Relaxed structures: PtNi2Cu3Al6

In PtNi2Cu3Al6, one Al atom in 12 (next to 6 Al, 2 Cu, 4 Ni and 2 Pt) was replaced by Fe or Pb. All runs used one cell of 24 atoms, in which the atoms and the lattice relaxed.

PtNi2Cu3Al6 (Fmm2), relaxed in r2SCAN:
{"group": "Fmm2", "cell": {"a": 5.899, "b": 5.919, "c": 17.566}, "sites": [["Al", "8b", 0.25, 0.25, 0.0834], ["Al", "8b", 0.25, 0.25, 0.2525], ["Al", "8b", 0.25, 0.25, 0.4142], ["Cu", "4a", 0, 0, 0.4991], ["Cu", "4a", 0, 0, 0.8328], ["Cu", "4a", 0, 0, 0.9973], ["Ni", "4a", 0, 0, 0.3365], ["Ni", "4a", 0, 0, 0.6666], ["Pt", "4a", 0, 0, 0.1675]]}

PtNi2Cu3Al6 (Fmm2), relaxed in HSE06:
{"group": "Fmm2", "cell": {"a": 5.906, "b": 5.969, "c": 17.607}, "sites": [["Al", "8b", 0.25, 0.25, 0.0849], ["Al", "8b", 0.25, 0.25, 0.2517], ["Al", "8b", 0.25, 0.25, 0.4135], ["Cu", "4a", 0, 0, 0.4992], ["Cu", "4a", 0, 0, 0.8323], ["Cu", "4a", 0, 0, 0.9978], ["Ni", "4a", 0, 0, 0.3364], ["Ni", "4a", 0, 0, 0.6668], ["Pt", "4a", 0, 0, 0.1674]]}

Fe substituting for Al (next to 6 Al, 2 Cu, 4 Ni and 2 Pt) in PtNi2Cu3Al6 (Fmm2), 1 in 12, spin-polarized, relaxed in r2SCAN:
24
Lattice="4.1815 4.1859 0 4.1769 -4.1813 0 2.0884 -2.0906 -8.7464" pbc="T T T"
Al 6.266 -4.18 -7.287
Al 4.178 -2.089 -7.264
Al 8.357 -2.087 -7.282
Al 6.269 0.003 -7.293
Ni 4.177 -4.178 -5.825
Pt 6.274 -2.089 -5.831
Ni 4.179 -0.001 -5.825
Pt 6.264 2.096 -5.831
Fe 4.178 -2.089 -4.283
Al 2.09 0.001 -4.334
Al 6.269 0.003 -4.334
Al 4.18 2.094 -4.339
Ni 6.273 -2.09 -2.87
Cu 4.18 0.021 -2.929
Cu 8.357 -0.014 -2.929
Ni 6.264 2.097 -2.87
Al 4.178 -2.089 -1.531
Al 2.09 0.001 -1.496
Al 6.269 0.003 -1.492
Al 4.18 2.094 -1.5
Cu 4.18 -4.169 -0.039
Cu 2.1 -2.083 -0.019
Cu 6.256 -2.096 -0.019
Cu 4.176 -0.01 -0.039

Fe substituting for Al (next to 6 Al, 2 Cu, 4 Ni and 2 Pt) in PtNi2Cu3Al6 (Fmm2), 1 in 12, spin-polarized, relaxed in PBEsol:
24
Lattice="4.1799 4.1781 0 4.1768 -4.175 0 2.0884 -2.0875 -8.7114" pbc="T T T"
Al 6.266 -4.174 -7.251
Al 6.268 0.002 -7.272
Al 4.178 -2.087 -7.23
Al 8.356 -2.085 -7.243
Ni 4.174 -4.154 -5.799
Pt 2.09 -2.089 -5.802
Pt 6.265 -2.084 -5.802
Ni 4.181 -0.019 -5.799
Al 2.089 0.001 -4.317
Al 6.268 0.002 -4.315
Al 4.179 2.09 -4.331
Fe 4.178 -2.087 -4.249
Ni 6.287 -2.089 -2.863
Cu 4.178 0.024 -2.923
Cu 8.357 -0.02 -2.923
Ni 6.248 2.094 -2.863
Al 4.178 -2.087 -1.556
Al 2.089 0.001 -1.486
Al 6.268 0.002 -1.484
Al 4.179 2.09 -1.488
Cu 4.177 -4.148 -0.041
Cu 2.111 -2.082 -0.02
Cu 6.244 -2.092 -0.02
Cu 4.178 -0.025 -0.041

Fe substituting for Al (next to 6 Al, 2 Cu, 4 Ni and 2 Pt) in PtNi2Cu3Al6 (Fmm2), 1 in 12, spin-polarized, relaxed in HSE06:
24
Lattice="4.2095 4.2205 0 4.2122 -4.2232 0 2.1061 -2.1116 -8.7424" pbc="T T T"
Al 6.318 -4.224 -7.257
Al 8.422 -2.114 -7.28
Al 6.316 -0.002 -7.266
Al 4.212 -2.112 -7.207
Ni 8.419 -0.054 -5.876
Ni 4.213 0.049 -5.876
Pt 6.331 -2.113 -5.823
Pt 6.301 2.109 -5.823
Fe 4.212 -2.112 -4.28
Al 2.105 -0.001 -4.348
Al 6.316 -0.002 -4.348
Al 4.21 2.11 -4.348
Ni 6.346 -2.112 -2.863
Cu 4.214 0.043 -2.92
Cu 8.418 -0.048 -2.92
Ni 6.286 2.108 -2.863
Al 4.212 -2.112 -1.544
Al 2.105 -0.001 -1.518
Al 6.316 -0.002 -1.502
Al 4.21 2.11 -1.488
Cu 4.23 -4.205 -0.025
Cu 2.121 -2.092 -0.013
Cu 6.302 -2.132 -0.013
Cu 4.193 -0.02 -0.025

Pb substituting for Al (next to 6 Al, 2 Cu, 4 Ni and 2 Pt) in PtNi2Cu3Al6 (Fmm2), 1 in 12, relaxed in r2SCAN:
24
Lattice="4.2659 4.2385 0 4.2487 -4.2213 0 2.1243 -2.1106 -8.8707" pbc="T T T"
Al 8.51 -2.098 -7.482
Al 6.377 -4.217 -7.383
Al 4.253 -2.106 -7.4
Al 6.386 0.013 -7.415
Pt 6.5 -2.095 -6.004
Ni 8.505 -0.044 -6.033
Ni 4.266 0.07 -6.033
Pt 6.272 2.121 -6.004
Al 8.51 -2.098 -4.443
Al 2.129 0.004 -4.417
Al 6.386 0.013 -4.417
Pb 4.253 -2.106 -4.305
Cu 8.505 -0.166 -2.87
Cu 4.267 0.192 -2.87
Ni 6.569 -2.096 -2.815
Ni 6.203 2.122 -2.815
Al 4.253 -2.106 -1.464
Al 2.129 0.004 -1.532
Al 6.386 0.013 -1.504
Al 4.262 2.124 -1.37
Cu 4.274 -4.18 -0.055
Cu 4.232 -0.033 -0.055
Cu 2.157 -2.083 -0.01
Cu 6.349 -2.13 -0.01

Pb substituting for Al (next to 6 Al, 2 Cu, 4 Ni and 2 Pt) in PtNi2Cu3Al6 (Fmm2), 1 in 12, relaxed in PBEsol:
24
Lattice="4.278 4.2448 0 4.2507 -4.2175 0 2.1254 -2.1088 -8.8321" pbc="T T T"
Al 8.522 -2.088 -7.466
Al 4.258 -2.102 -7.353
Al 6.397 0.02 -7.388
Al 6.383 -4.211 -7.343
Pt 6.516 -2.085 -5.978
Ni 8.514 -0.045 -6.018
Ni 4.279 0.086 -6.018
Pt 6.277 2.126 -5.978
Al 8.522 -2.088 -4.426
Al 2.132 0.007 -4.396
Al 6.397 0.02 -4.396
Pb 4.258 -2.102 -4.29
Cu 8.515 -0.166 -2.852
Cu 4.278 0.207 -2.852
Ni 6.594 -2.085 -2.799
Ni 6.199 2.126 -2.799
Al 4.258 -2.102 -1.471
Al 2.132 0.007 -1.535
Al 6.397 0.02 -1.492
Al 4.271 2.129 -1.343
Cu 4.288 -4.161 -0.053
Cu 4.227 -0.042 -0.053
Cu 2.172 -2.068 -0.011
Cu 6.343 -2.135 -0.011

Pb substituting for Al (next to 6 Al, 2 Cu, 4 Ni and 2 Pt) in PtNi2Cu3Al6 (Fmm2), 1 in 12, relaxed in HSE06:
24
Lattice="4.303 4.2701 0 4.2693 -4.2363 0 2.1347 -2.1181 -8.8619" pbc="T T T"
Al 4.278 -2.11 -7.356
Al 8.564 -2.093 -7.448
Al 6.429 0.025 -7.383
Al 6.412 -4.228 -7.34
Pt 6.545 -2.093 -5.988
Ni 8.556 -0.038 -6.028
Ni 4.303 0.089 -6.028
Pt 6.313 2.143 -5.988
Al 8.564 -2.093 -4.452
Al 2.143 0.008 -4.433
Al 6.429 0.025 -4.435
Pb 4.278 -2.11 -4.318
Cu 8.558 -0.14 -2.882
Cu 4.301 0.191 -2.882
Ni 6.62 -2.091 -2.821
Ni 6.239 2.142 -2.821
Al 2.143 0.008 -1.552
Al 4.278 -2.11 -1.472
Al 6.429 0.025 -1.51
Al 4.295 2.143 -1.384
Cu 4.302 -4.191 -0.044
Cu 2.169 -2.082 -0.006
Cu 4.254 -0.028 -0.044
Cu 2.117 2.098 -0.006
